Relaxed structures: HfTi2SiO8

Films of HfTi2SiO8 were cut with (010) or (100) faces. Each has the bulk's composition, and bare surfaces. Indices refer to the conventional cell of the ordered crystal (Cmm2). The in-plane lattice was held at the bulk's, and all atoms relaxed.

HfTi2SiO8 (Cmm2), relaxed in r2SCAN+D3(BJ):
{"group": "Cmm2", "cell": {"a": 6.394, "b": 6.446, "c": 5.923}, "sites": [["Hf", "2a", 0, 0, 0.254], ["O", "4d", 0.1995, 0, 0.986], ["O", "4d", 0.2153, 0, 0.5135], ["O", "4e", 0, 0.312, 0.7322], ["O", "4e", 0, 0.3195, 0.2732], ["Si", "2b", 0, 0.5, 0.5031], ["Ti", "2a", 0, 0, 0.7421], ["Ti", "2b", 0, 0.5, 0.9909]]}

The (010) surface of HfTi2SiO8 (Cmm2), 9.7 Å film, relaxed in HSE06:
36
Lattice="5.9226 0 0 0 6.384 0 0 0 21.8865" pbc="T T F"
O 1.609 0 6.552
O 4.347 0 6.583
Ti 0.014 0 7.422
O 3.054 1.909 7.575
O 5.829 1.968 7.599
O 5.829 4.416 7.599
O 3.054 4.475 7.575
Si 2.998 0 7.679
Hf 1.504 3.192 7.803
Ti 4.418 3.192 7.92
O 1.658 0 8.883
O 4.256 0 9.006
O 4.328 3.192 9.746
O 1.582 3.192 9.768
Hf 1.514 0 10.943
Ti 4.403 0 10.943
O 5.837 1.312 10.943
O 2.993 1.441 10.943
Si 2.968 3.192 10.943
Ti 5.908 3.192 10.943
O 2.993 4.943 10.943
O 5.837 5.072 10.943
O 1.582 3.192 12.119
O 4.328 3.192 12.141
O 4.256 0 12.881
O 1.658 0 13.004
Ti 4.418 3.192 13.967
Hf 1.504 3.192 14.084
Si 2.998 0 14.207
O 3.054 1.909 14.312
O 5.829 1.968 14.287
O 5.829 4.416 14.287
O 3.054 4.475 14.312
Ti 0.014 0 14.464
O 1.609 0 15.334
O 4.347 0 15.304

The (010) surface of HfTi2SiO8 (Cmm2), 9.7 Å film, relaxed in PBEsol:
36
Lattice="5.9177 0 0 0 6.4136 0 0 0 21.8865" pbc="T T F"
O 1.613 0 6.539
O 4.347 0 6.572
Ti 0.025 0 7.425
O 3.047 1.915 7.567
O 5.826 1.974 7.594
O 5.826 4.44 7.594
O 3.047 4.499 7.567
Si 2.997 0 7.675
Hf 1.501 3.207 7.81
Ti 4.418 3.207 7.914
O 1.652 0 8.884
O 4.254 0 9.003
O 4.319 3.207 9.745
O 1.583 3.207 9.765
Hf 1.51 0 10.943
Ti 4.404 0 10.943
O 5.834 1.318 10.943
O 2.984 1.444 10.943
Si 2.962 3.207 10.943
Ti 5.896 3.207 10.943
O 2.984 4.97 10.943
O 5.834 5.095 10.943
O 1.583 3.207 12.122
O 4.319 3.207 12.141
O 4.254 0 12.883
O 1.652 0 13.002
Ti 4.418 3.207 13.973
Hf 1.501 3.207 14.077
Si 2.997 0 14.212
O 3.047 1.915 14.319
O 5.826 1.974 14.293
O 5.826 4.44 14.293
O 3.047 4.499 14.319
Ti 0.025 0 14.461
O 1.613 0 15.348
O 4.347 0 15.314

The (010) surface of HfTi2SiO8 (Cmm2), 9.7 Å film, relaxed in r2SCAN:
36
Lattice="5.9367 0 0 0 6.4103 0 0 0 21.8865" pbc="T T F"
O 1.62 0 6.54
O 4.353 0 6.574
Ti 0.019 0 7.419
O 3.054 1.911 7.572
O 5.847 1.973 7.599
O 5.847 4.437 7.599
O 3.054 4.499 7.572
Si 3.004 0 7.673
Hf 1.507 3.205 7.804
Ti 4.429 3.205 7.913
O 1.664 0 8.882
O 4.262 0 9.001
O 4.332 3.205 9.745
O 1.591 3.205 9.764
Hf 1.522 0 10.943
Ti 4.419 0 10.943
O 5.858 1.316 10.943
O 2.994 1.45 10.943
Si 2.972 3.205 10.943
Ti 5.919 3.205 10.943
O 2.994 4.96 10.943
O 5.858 5.095 10.943
O 1.591 3.205 12.123
O 4.332 3.205 12.141
O 4.262 0 12.885
O 1.664 0 13.004
Ti 4.429 3.205 13.974
Hf 1.507 3.205 14.082
Si 3.004 0 14.214
O 3.054 1.911 14.314
O 5.847 1.973 14.287
O 5.847 4.437 14.287
O 3.054 4.499 14.314
Ti 0.019 0 14.468
O 1.62 0 15.346
O 4.353 0 15.312

The (010) surface of HfTi2SiO8 (Cmm2), 9.7 Å film, relaxed in r2SCAN+D3(BJ):
36
Lattice="5.9231 0 0 0 6.3933 0 0 0 21.8865" pbc="T T F"
O 1.616 0 6.544
O 4.343 0 6.574
Ti 0.018 0 7.424
O 3.048 1.903 7.577
O 5.833 1.967 7.606
O 5.833 4.426 7.606
O 3.048 4.49 7.577
Si 2.997 0 7.676
Hf 1.504 3.197 7.808
Ti 4.419 3.197 7.919
O 1.66 0 8.886
O 4.256 0 9.001
O 4.322 3.197 9.748
O 1.588 3.197 9.765
Hf 1.515 0 10.943
Ti 4.405 0 10.943
O 5.843 1.313 10.943
O 2.989 1.445 10.943
Si 2.966 3.197 10.943
Ti 5.907 3.197 10.943
O 2.989 4.948 10.943
O 5.843 5.08 10.943
O 1.588 3.197 12.121
O 4.322 3.197 12.139
O 4.256 0 12.885
O 1.66 0 13.001
Ti 4.419 3.197 13.967
Hf 1.504 3.197 14.079
Si 2.997 0 14.21
O 3.048 1.903 14.31
O 5.833 1.967 14.281
O 5.833 4.426 14.281
O 3.048 4.49 14.31
Ti 0.018 0 14.463
O 1.616 0 15.343
O 4.343 0 15.313

The (100) surface of HfTi2SiO8 (Cmm2), 9.6 Å film, relaxed in HSE06:
36
Lattice="6.4543 0 0 0 5.9226 0 0 0 22.1628" pbc="T T F"
O 3.227 3.073 6.602
O 3.227 5.851 6.633
O 1.129 4.311 7.733
O 5.325 4.311 7.733
Ti 3.227 4.443 7.699
Hf 3.227 1.534 7.827
O 1.116 1.638 7.763
O 5.339 1.638 7.763
Si 0 2.97 8.037
Ti 0 5.864 7.953
O 3.227 5.861 9.197
O 3.227 3.003 9.324
O 0 3.022 9.728
O 0 5.834 9.751
Hf 0 1.482 11.081
O 2.025 1.58 11.081
O 4.429 1.58 11.081
Si 3.227 2.95 11.081
Ti 0 4.379 11.081
O 1.936 4.355 11.081
O 4.518 4.355 11.081
Ti 3.227 5.876 11.081
O 0 3.022 12.435
O 0 5.834 12.412
O 3.227 3.003 12.839
O 3.227 5.861 12.966
Si 0 2.97 14.126
Ti 0 5.864 14.21
Hf 3.227 1.534 14.336
O 1.116 1.638 14.4
O 5.339 1.638 14.4
O 1.129 4.311 14.429
O 5.325 4.311 14.429
Ti 3.227 4.443 14.464
O 3.227 5.851 15.53
O 3.227 3.073 15.561

The (100) surface of HfTi2SiO8 (Cmm2), 9.6 Å film, relaxed in PBEsol:
36
Lattice="6.4587 0 0 0 5.9177 0 0 0 22.1628" pbc="T T F"
O 3.229 3.057 6.585
O 3.229 5.848 6.613
O 1.123 1.634 7.747
O 5.336 1.634 7.747
O 1.137 4.306 7.721
O 5.321 4.306 7.721
Ti 3.229 4.435 7.695
Hf 3.229 1.524 7.816
Ti 0 5.866 7.942
Si 0 2.969 8.025
O 3.229 5.851 9.192
O 3.229 3.003 9.312
O 0 3.014 9.724
O 0 5.832 9.749
Hf 0 1.478 11.081
O 2.024 1.587 11.081
O 4.435 1.587 11.081
Si 3.229 2.967 11.081
Ti 0 4.379 11.081
O 1.941 4.351 11.081
O 4.518 4.351 11.081
Ti 3.229 5.892 11.081
O 0 3.014 12.439
O 0 5.832 12.414
O 3.229 3.003 12.851
O 3.229 5.851 12.971
Si 0 2.969 14.138
Ti 0 5.866 14.22
Hf 3.229 1.524 14.347
O 1.123 1.634 14.415
O 5.336 1.634 14.415
O 1.137 4.306 14.441
O 5.321 4.306 14.441
Ti 3.229 4.435 14.468
O 3.229 5.848 15.55
O 3.229 3.057 15.578

The (100) surface of HfTi2SiO8 (Cmm2), 9.6 Å film, relaxed in r2SCAN:
36
Lattice="6.4651 0 0 0 5.9367 0 0 0 22.1628" pbc="T T F"
O 3.233 3.072 6.584
O 3.233 5.869 6.616
O 1.135 4.315 7.728
O 5.33 4.315 7.728
Ti 3.233 4.451 7.69
Hf 3.233 1.535 7.815
O 1.122 1.647 7.755
O 5.343 1.647 7.755
Ti 0 5.881 7.941
Si 0 2.977 8.032
O 3.233 5.876 9.19
O 3.233 3.008 9.32
O 0 3.024 9.721
O 0 5.853 9.749
Hf 0 1.487 11.081
O 2.026 1.591 11.081
O 4.439 1.591 11.081
Si 3.233 2.962 11.081
Ti 0 4.393 11.081
O 1.943 4.358 11.081
O 4.522 4.358 11.081
Ti 3.233 5.899 11.081
O 0 3.024 12.442
O 0 5.853 12.413
O 3.233 3.008 12.843
O 3.233 5.876 12.973
Si 0 2.977 14.131
Ti 0 5.881 14.222
Hf 3.233 1.535 14.348
O 1.122 1.647 14.408
O 5.343 1.647 14.408
O 1.135 4.315 14.435
O 5.33 4.315 14.435
Ti 3.233 4.451 14.472
O 3.233 5.869 15.547
O 3.233 3.072 15.578

The (100) surface of HfTi2SiO8 (Cmm2), 9.6 Å film, relaxed in r2SCAN+D3(BJ):
36
Lattice="6.4473 0 0 0 5.9231 0 0 0 22.1628" pbc="T T F"
O 3.224 3.062 6.585
O 3.224 5.855 6.617
O 1.134 4.304 7.732
O 5.313 4.304 7.732
Ti 3.224 4.439 7.694
Hf 3.224 1.53 7.818
O 1.12 1.642 7.759
O 5.328 1.642 7.759
Ti 0 5.87 7.944
Si 0 2.971 8.036
O 3.224 5.861 9.192
O 3.224 3.003 9.32
O 0 3.017 9.722
O 0 5.839 9.75
Hf 0 1.483 11.081
O 2.021 1.589 11.081
O 4.426 1.589 11.081
Si 3.224 2.96 11.081
O 1.939 4.348 11.081
O 4.509 4.348 11.081
Ti 0 4.383 11.081
Ti 3.224 5.89 11.081
O 0 3.017 12.44
O 0 5.839 12.412
O 3.224 3.003 12.842
O 3.224 5.861 12.971
Si 0 2.971 14.127
Ti 0 5.87 14.219
Hf 3.224 1.53 14.344
O 1.12 1.642 14.404
O 5.328 1.642 14.404
O 1.134 4.304 14.431
O 5.313 4.304 14.431
Ti 3.224 4.439 14.469
O 3.224 5.855 15.546
O 3.224 3.062 15.578
